Relaxed structures: Mg2Cd3S5

Biaxial strain was applied to Mg2Cd3S5 in the (100) plane. Positive strain is tensile. Indices refer to the conventional cell of the ordered crystal (Imm2). On the cubic axes of the simpler crystal in which Mg and Cd aren't told apart, (100) is of the type {110}. The atoms and the rest of the lattice relaxed, so that the only stress is the imposed one.

Mg2Cd3S5 (Imm2), relaxed in r2SCAN+D3(BJ)-ATM (our DFT code):
{"group": "Imm2", "cell": {"a": 4.079, "b": 20.395, "c": 5.761}, "sites": [["Cd", "2a", 0, 0, 0.9977], ["Cd", "4d", 0, 0.3964, 0.9986], ["Mg", "4d", 0, 0.2019, 0.0017], ["S", "2b", 0, 0.5, 0.7575], ["S", "4d", 0, 0.104, 0.7592], ["S", "4d", 0, 0.2959, 0.7378]]}

Mg2Cd3S5 (Imm2), relaxed in LDA (SIESTA):
{"group": "Imm2", "cell": {"a": 4.053, "b": 20.166, "c": 5.718}, "sites": [["Cd", "2b", 0, 0.5, 0.9981], ["Cd", "4d", 0, 0.1026, 0.999], ["Mg", "4d", 0, 0.299, 0.0031], ["S", "2a", 0, 0, 0.7541], ["S", "4d", 0, 0.2032, 0.7414], ["S", "4d", 0, 0.3971, 0.7554]]}

Mg2Cd3S5 (Imm2), -1% biaxial strain in the (100) plane, relaxed in r2SCAN (our DFT code):
{"group": "Imm2", "cell": {"a": 4.136, "b": 20.271, "c": 5.727}, "sites": [["Cd", "2a", 0, 0, 0.0004], ["Cd", "4d", 0, 0.3964, 0.0011], ["Mg", "4d", 0, 0.202, 0.0034], ["S", "2b", 0, 0.5, 0.7555], ["S", "4d", 0, 0.104, 0.7571], ["S", "4d", 0, 0.2959, 0.7354]]}

Mg2Cd3S5 (Imm2), -1% biaxial strain in the (100) plane, relaxed in PBEsol (our DFT code):
{"group": "Imm2", "cell": {"a": 4.117, "b": 20.109, "c": 5.694}, "sites": [["Cd", "2a", 0, 0, 0.9989], ["Cd", "4d", 0, 0.3969, 0.9985], ["Mg", "4d", 0, 0.2015, 0.9959], ["S", "2b", 0, 0.5, 0.2462], ["S", "4d", 0, 0.1033, 0.2452], ["S", "4d", 0, 0.2965, 0.2628]]}

Mg2Cd3S5 (Imm2), -1% biaxial strain in the (100) plane, relaxed in r2SCAN+D3(BJ)-ATM (our DFT code):
{"group": "Imm2", "cell": {"a": 4.121, "b": 20.191, "c": 5.703}, "sites": [["Cd", "2a", 0, 0, 0.0005], ["Cd", "4d", 0, 0.3963, 0.0011], ["Mg", "4d", 0, 0.202, 0.0035], ["S", "2b", 0, 0.5, 0.7558], ["S", "4d", 0, 0.1041, 0.7572], ["S", "4d", 0, 0.2959, 0.735]]}

Mg2Cd3S5 (Imm2), -1% biaxial strain in the (100) plane, relaxed in LDA (SIESTA):
{"group": "Imm2", "cell": {"a": 4.096, "b": 19.967, "c": 5.662}, "sites": [["Cd", "2a", 0, 0, 0.0007], ["Cd", "4d", 0, 0.3972, 0.0014], ["Mg", "4d", 0, 0.2011, 0.0052], ["S", "2b", 0, 0.5, 0.7523], ["S", "4d", 0, 0.103, 0.7534], ["S", "4d", 0, 0.2966, 0.7385]]}

Mg2Cd3S5 (Imm2), +1% biaxial strain in the (100) plane, relaxed in r2SCAN (our DFT code):
{"group": "Imm2", "cell": {"a": 4.056, "b": 20.68, "c": 5.843}, "sites": [["Cd", "2a", 0, 0, 0.9955], ["Cd", "4d", 0, 0.3967, 0.9966], ["Mg", "4d", 0, 0.2018, 0.0001], ["S", "2b", 0, 0.5, 0.7588], ["S", "4d", 0, 0.1039, 0.7607], ["S", "4d", 0, 0.2961, 0.7405]]}

Mg2Cd3S5 (Imm2), +1% biaxial strain in the (100) plane, relaxed in PBEsol (our DFT code):
{"group": "Imm2", "cell": {"a": 4.035, "b": 20.515, "c": 5.809}, "sites": [["Cd", "2a", 0, 0, 0.9961], ["Cd", "4d", 0, 0.3972, 0.9969], ["Mg", "4d", 0, 0.2013, 0.0004], ["S", "2b", 0, 0.5, 0.7571], ["S", "4d", 0, 0.1031, 0.7584], ["S", "4d", 0, 0.2968, 0.7426]]}

Mg2Cd3S5 (Imm2), +1% biaxial strain in the (100) plane, relaxed in r2SCAN+D3(BJ)-ATM (our DFT code):
{"group": "Imm2", "cell": {"a": 4.039, "b": 20.599, "c": 5.819}, "sites": [["Cd", "2a", 0, 0, 0.9953], ["Cd", "4d", 0, 0.3966, 0.9964], ["Mg", "4d", 0, 0.2018, 0.0001], ["S", "2b", 0, 0.5, 0.7591], ["S", "4d", 0, 0.1039, 0.7609], ["S", "4d", 0, 0.296, 0.7404]]}

Mg2Cd3S5 (Imm2), +1% biaxial strain in the (100) plane, relaxed in LDA (SIESTA):
{"group": "Imm2", "cell": {"a": 4.011, "b": 20.37, "c": 5.776}, "sites": [["Cd", "2a", 0, 0, 0.9957], ["Cd", "4d", 0, 0.3977, 0.9967], ["Mg", "4d", 0, 0.2009, 0.0011], ["S", "2b", 0, 0.5, 0.7557], ["S", "4d", 0, 0.1027, 0.7573], ["S", "4d", 0, 0.297, 0.7442]]}

Mg2Cd3S5 (Imm2), +2% biaxial strain in the (100) plane, relaxed in r2SCAN (our DFT code):
{"group": "Imm2", "cell": {"a": 4.02, "b": 20.885, "c": 5.901}, "sites": [["Cd", "2a", 0, 0, 0.9935], ["Cd", "4d", 0, 0.3968, 0.9947], ["Mg", "4d", 0, 0.2017, 0.9987], ["S", "2b", 0, 0.5, 0.7601], ["S", "4d", 0, 0.1038, 0.7621], ["S", "4d", 0, 0.2962, 0.7427]]}

Mg2Cd3S5 (Imm2), +2% biaxial strain in the (100) plane, relaxed in PBEsol (our DFT code):
{"group": "Imm2", "cell": {"a": 3.998, "b": 20.718, "c": 5.867}, "sites": [["Cd", "2b", 0, 0.5, 0.994], ["Cd", "4d", 0, 0.1026, 0.9949], ["Mg", "4d", 0, 0.2988, 0.9989], ["S", "2a", 0, 0, 0.7584], ["S", "4d", 0, 0.2031, 0.7449], ["S", "4d", 0, 0.397, 0.76]]}

Mg2Cd3S5 (Imm2), +2% biaxial strain in the (100) plane, relaxed in r2SCAN+D3(BJ)-ATM (our DFT code):
{"group": "Imm2", "cell": {"a": 4.002, "b": 20.803, "c": 5.876}, "sites": [["Cd", "2a", 0, 0, 0.9931], ["Cd", "4d", 0, 0.3967, 0.9944], ["Mg", "4d", 0, 0.2017, 0.9987], ["S", "2b", 0, 0.5, 0.7605], ["S", "4d", 0, 0.1039, 0.7625], ["S", "4d", 0, 0.2961, 0.7427]]}

Mg2Cd3S5 (Imm2), +2% biaxial strain in the (100) plane, relaxed in LDA (SIESTA):
{"group": "Imm2", "cell": {"a": 3.971, "b": 20.572, "c": 5.833}, "sites": [["Cd", "2a", 0, 0, 0.9934], ["Cd", "4d", 0, 0.3979, 0.9947], ["Mg", "4d", 0, 0.2008, 0.9995], ["S", "2b", 0, 0.5, 0.7571], ["S", "4d", 0, 0.1026, 0.7589], ["S", "4d", 0, 0.2972, 0.7467]]}

Mg2Cd3S5 (Imm2), +2% biaxial strain in the (100) plane, other dimensions held, relaxed in r2SCAN (our DFT code):
{"group": "Imm2", "cell": {"a": 4.095, "b": 20.885, "c": 5.901}, "sites": [["Cd", "2a", 0, 0, 0.004], ["Cd", "4d", 0, 0.3969, 0.0031], ["Mg", "4d", 0, 0.2017, 0.0002], ["S", "2b", 0, 0.5, 0.2419], ["S", "4d", 0, 0.1037, 0.2398], ["S", "4d", 0, 0.2963, 0.259]]}

Mg2Cd3S5 (Imm2), +2% biaxial strain in the (100) plane, other dimensions held, relaxed in PBEsol (our DFT code):
{"group": "Imm2", "cell": {"a": 4.075, "b": 20.718, "c": 5.867}, "sites": [["Cd", "2b", 0, 0.5, 0.9965], ["Cd", "4d", 0, 0.1025, 0.9972], ["Mg", "4d", 0, 0.2987, 0.0003], ["S", "2a", 0, 0, 0.7563], ["S", "4d", 0, 0.203, 0.7432], ["S", "4d", 0, 0.3971, 0.7579]]}

Mg2Cd3S5 (Imm2), +2% biaxial strain in the (100) plane, other dimensions held, relaxed in r2SCAN+D3(BJ)-ATM (our DFT code):
{"group": "Imm2", "cell": {"a": 4.079, "b": 20.803, "c": 5.876}, "sites": [["Cd", "2a", 0, 0, 0.0042], ["Cd", "4d", 0, 0.3968, 0.0032], ["Mg", "4d", 0, 0.2017, 0.0001], ["S", "2b", 0, 0.5, 0.2416], ["S", "4d", 0, 0.1038, 0.2396], ["S", "4d", 0, 0.2962, 0.2592]]}

Mg2Cd3S5 (Imm2), +2% biaxial strain in the (100) plane, other dimensions held, relaxed in LDA (SIESTA):
{"group": "Imm2", "cell": {"a": 4.053, "b": 20.572, "c": 5.833}, "sites": [["Cd", "2b", 0, 0.5, 0.996], ["Cd", "4d", 0, 0.102, 0.9971], ["Mg", "4d", 0, 0.2992, 0.0011], ["S", "2a", 0, 0, 0.7548], ["S", "4d", 0, 0.2027, 0.7448], ["S", "4d", 0, 0.3975, 0.7565]]}
